Magnetic moments of Mn3Co20B6 (Fm-3m)

The starting structure is Materials Project mp-1193450.

Method
VASP relaxed the atoms and the lattice in PBE, with PBE PAW potentials (B, Mn_pv, Co), a 520 eV cutoff, Gaussian smearing of 0.1 eV and 5×5×5 k-points along the computed cell's own vectors. The spins are collinear and spin–orbit coupling is left out, so no moment has an orbital part. An atom's moment is the part within a sphere round it, so the atoms' moments needn't add up to the cell's. In a test, such moments on V to Ni lay typically 0.2 to 0.4 μB from measured ordered moments.

Computing times, on virtual CPUs of a shared Intel Xeon server
Method | k-points | Work | Runs | Total CPU time
PBE (VASP) | 5×5×5 | 1 cell of 29 atoms, relaxed | 2 | 1.7 h
A total includes any relaxation, mostly from another method's geometry, and further runs for band edges, spin states, other properties or references, whose cells and meshes can differ.

The PBE formation energy is against the pure elements, each relaxed by the same method, and has no fitted corrections. In a test on known compounds, such values lay typically 0.05 eV per atom from measured enthalpies, and over 0.18 in one case of ten. It doesn't show whether the crystal is stable against other compounds.

Structure
The crystal is cubic (Fm-3m). Its 29-atom cell in fractional coordinates:
a, b, c = 7.379, 7.379, 7.379 Å; α, β, γ = 60°, 60°, 60°
B 0.7262 0.7262 0.2738
B 0.2738 0.7262 0.2738
B 0.7262 0.2738 0.2738
B 0.2738 0.2738 0.7262
B 0.7262 0.2738 0.7262
B 0.2738 0.7262 0.7262
Mn 0 0 0
Mn 0.75 0.75 0.75
Mn 0.25 0.25 0.25
Co 0.6186 0.6186 0.1441
Co 0.6186 0.1441 0.6186
Co 0.1441 0.6186 0.6186
Co 0.6186 0.6186 0.6186
Co 0.3814 0.3814 0.8559
Co 0.3814 0.8559 0.3814
Co 0.8559 0.3814 0.3814
Co 0.3814 0.3814 0.3814
Co 0 0 0.3421
Co 0.6579 0 0.3421
Co 0 0.6579 0.3421
Co 0.6579 0.3421 0
Co 0 0.3421 0
Co 0 0.3421 0.6579
Co 0.3421 0.6579 0
Co 0.3421 0 0.6579
Co 0.3421 0 0
Co 0 0 0.6579
Co 0 0.6579 0
Co 0.6579 0 0

Spin moments in μB, in the same order of atoms:
PBE: −0.09 −0.09 −0.09 −0.09 −0.09 −0.09 3.04 2.84 2.84 0.74 0.74 0.74 0.74 0.74 0.74 0.74 0.74 1.29 1.29 1.29 1.29 1.29 1.29 1.29 1.29 1.29 1.29 1.29 1.29

Results
Property | Method and value
Net spin moment of the 29-atom cell | PBE gives 29.44 μB
Formation energy | PBE gives −0.167 eV/atom
Volume | PBE gives 9.80 Å³ per atom

In PBE the state given has parallel spins, and no gap or one of under 0.1 eV. Its spins started with sizes of 4 μB on Mn and 2.5 μB on Co. The crystal was relaxed from a start with parallel spins. No other order was tried, so the true one is left open. The relaxation kept the symmetry of the atoms and their starting spins. Any distortions of under 0.02 Å were then averaged out.

Experiment
The measured lattice constant a is 10.5022 Å at 6 K (Larsen et al., 2022), while PBE gives 10.435 Å. The measured saturation moment per atom is 0.6931 μB at 6 K (Larsen et al., 2022; it includes the orbital moment), while PBE gives 1.02 μB.